Relaxed structures: Ba2MgBiO6

One point defect at a time was put into Ba2MgBiO6: Ba vacancy; H interstitial. The perfect cell has 30 atoms. Its lattice was held, and the atoms relaxed.

Ba2MgBiO6 (Fm-3m), relaxed in r2SCAN (VASP):
{"group": "Fm-3m", "cell": {"a": 8.344}, "sites": [["Ba", "8c", 0.25, 0.25, 0.25], ["Bi", "4a", 0, 0, 0], ["Mg", "4b", 0, 0, 0.5], ["O", "24e", 0, 0, 0.251]]}

Ba2MgBiO6 (Fm-3m), relaxed in PBEsol (VASP):
{"group": "Fm-3m", "cell": {"a": 8.31}, "sites": [["Ba", "8c", 0.25, 0.25, 0.25], ["Bi", "4a", 0, 0, 0], ["Mg", "4b", 0, 0, 0.5], ["O", "24e", 0, 0, 0.2517]]}

A neutral Ba vacancy in Ba2MgBiO6 (Fm-3m), 30-atom cell, relaxed in r2SCAN (VASP):
{"group": "I-4m2", "cell": {"a": 5.9, "c": 25.032}, "sites": [["Ba", "2d", 0, 0.5, 0.75], ["Ba", "4f", 0, 0.5, 0.0866], ["Ba", "4f", 0, 0.5, 0.5819], ["Bi", "2b", 0, 0, 0.5], ["Bi", "4e", 0, 0, 0.169], ["Mg", "2a", 0, 0, 0], ["Mg", "4e", 0, 0, 0.3315], ["O", "4e", 0, 0, 0.0837], ["O", "4e", 0, 0, 0.2512], ["O", "4e", 0, 0, 0.4164], ["O", "8g", 0.2487, 0.2487, 0], ["O", "16j", 0.241, 0.2576, 0.6632]]}

A neutral Ba vacancy in Ba2MgBiO6 (Fm-3m), 30-atom cell, relaxed in PBEsol (VASP):
{"group": "I-4m2", "cell": {"a": 5.876, "c": 24.93}, "sites": [["Ba", "2d", 0, 0.5, 0.75], ["Ba", "4f", 0, 0.5, 0.0865], ["Ba", "4f", 0, 0.5, 0.582], ["Bi", "2b", 0, 0, 0.5], ["Bi", "4e", 0, 0, 0.1689], ["Mg", "2a", 0, 0, 0], ["Mg", "4e", 0, 0, 0.3316], ["O", "4e", 0, 0, 0.0833], ["O", "4e", 0, 0, 0.2513], ["O", "4e", 0, 0, 0.4162], ["O", "8g", 0.248, 0.248, 0], ["O", "16j", 0.2396, 0.2576, 0.6625]]}

A neutral H interstitial in Ba2MgBiO6 (Fm-3m), 30-atom cell, relaxed in r2SCAN (VASP):
31
Lattice="-4.172 0 4.172 -4.172 0 -4.172 -4.172 -12.5161 0" pbc="T T T"
Ba -6.233 -10.508 -2.113
Ba -6.233 -6.203 -2.113
O -4.193 -4.178 -2.123
Ba -6.246 -2.112 -2.112
O -4.126 -0.017 -2.101
O -8.686 -8.355 -2.045
O -6.226 -8.355 -0.342
O -2.065 -4.167 -0.065
O -6.237 -0.028 -0.065
O -8.368 -10.433 0.005
O -4.164 -10.44 -0.006
Bi -8.236 -8.355 -0.004
O -8.368 -6.278 0.005
O -4.164 -6.271 -0.006
Mg -8.335 -4.166 -0.027
O -6.256 -4.179 -0.003
Bi -4.157 -4.173 -0.027
O -8.334 -2.108 -0.025
O -4.162 -2.087 -0.025
Mg -4.163 -0.029 -0.027
O -2.084 -0.015 -0.003
Mg -4.308 -8.355 0.072
O -10.515 -8.355 0.159
Ba -6.238 -10.599 2.026
Ba -6.238 -6.112 2.026
O -4.193 -0.017 2.049
O -8.06 -8.355 2.089
O -4.126 -4.178 2.071
Ba -6.246 -2.083 2.06
H -6.511 -8.355 3.37
Bi -4.157 -0.022 4.145

A neutral H interstitial in Ba2MgBiO6 (Fm-3m), 30-atom cell, relaxed in PBEsol (VASP):
31
Lattice="-4.155 0 4.155 -4.155 0 -4.155 -4.155 -12.4649 0" pbc="T T T"
Ba -6.207 -10.482 -2.111
Ba -6.207 -6.16 -2.111
O -4.203 -4.158 -2.118
Ba -6.221 -2.103 -2.101
O -4.083 -0.018 -2.086
O -8.733 -8.321 -2.035
O -6.201 -8.321 -0.443
O -2.051 -4.147 -0.091
O -6.206 -0.031 -0.091
O -8.331 -10.399 0.015
O -4.15 -10.392 -0.002
Bi -8.199 -8.321 -0.004
O -4.15 -6.25 -0.002
O -8.331 -6.243 0.015
O -6.237 -4.157 0.021
Bi -4.142 -4.155 -0.025
Mg -8.3 -4.15 -0.026
O -8.301 -2.105 -0.022
O -4.146 -2.072 -0.022
Mg -4.145 -0.028 -0.026
O -2.082 -0.02 0.021
Mg -4.298 -8.321 0.072
O -10.468 -8.321 0.193
Ba -6.215 -10.566 2.025
Ba -6.215 -6.077 2.025
O -4.203 -0.02 2.037
O -7.949 -8.321 2.091
O -4.083 -4.16 2.069
Ba -6.221 -2.075 2.054
H -6.467 -8.321 3.364
Bi -4.142 -0.022 4.13
